Relaxed structures: GeSe

In GeSe, every Se atom was replaced by S or Te. Each began in the structure of GeSe, and the atoms and the lattice relaxed within its symmetry.

GeSe (Fm-3m), unstable to distortion according to a learned potential, relaxed in r2SCAN (VASP):
{"group": "Fm-3m", "cell": {"a": 5.615}, "sites": [["Ge", "4a", 0, 0, 0], ["Se", "4b", 0, 0, 0.5]]}

GeSe (Fm-3m), unstable to distortion according to a learned potential, relaxed in WC (ABINIT):
{"group": "Fm-3m", "cell": {"a": 5.569}, "sites": [["Ge", "4a", 0, 0, 0], ["Se", "4b", 0, 0, 0.5]]}

GeSe (Fm-3m), unstable to distortion according to a learned potential, relaxed in rSCAN (GPAW):
{"group": "Fm-3m", "cell": {"a": 5.61}, "sites": [["Ge", "4a", 0, 0, 0], ["Se", "4b", 0, 0, 0.5]]}

GeS (Fm-3m), held on the lattice of GeSe, relaxed in r2SCAN (VASP):
{"group": "Fm-3m", "cell": {"a": 5.615}, "sites": [["Ge", "4a", 0, 0, 0], ["S", "4b", 0, 0, 0.5]]}

GeS (Fm-3m), held on the lattice of GeSe, relaxed in WC (ABINIT):
{"group": "Fm-3m", "cell": {"a": 5.57}, "sites": [["Ge", "4a", 0, 0, 0], ["S", "4b", 0, 0, 0.5]]}
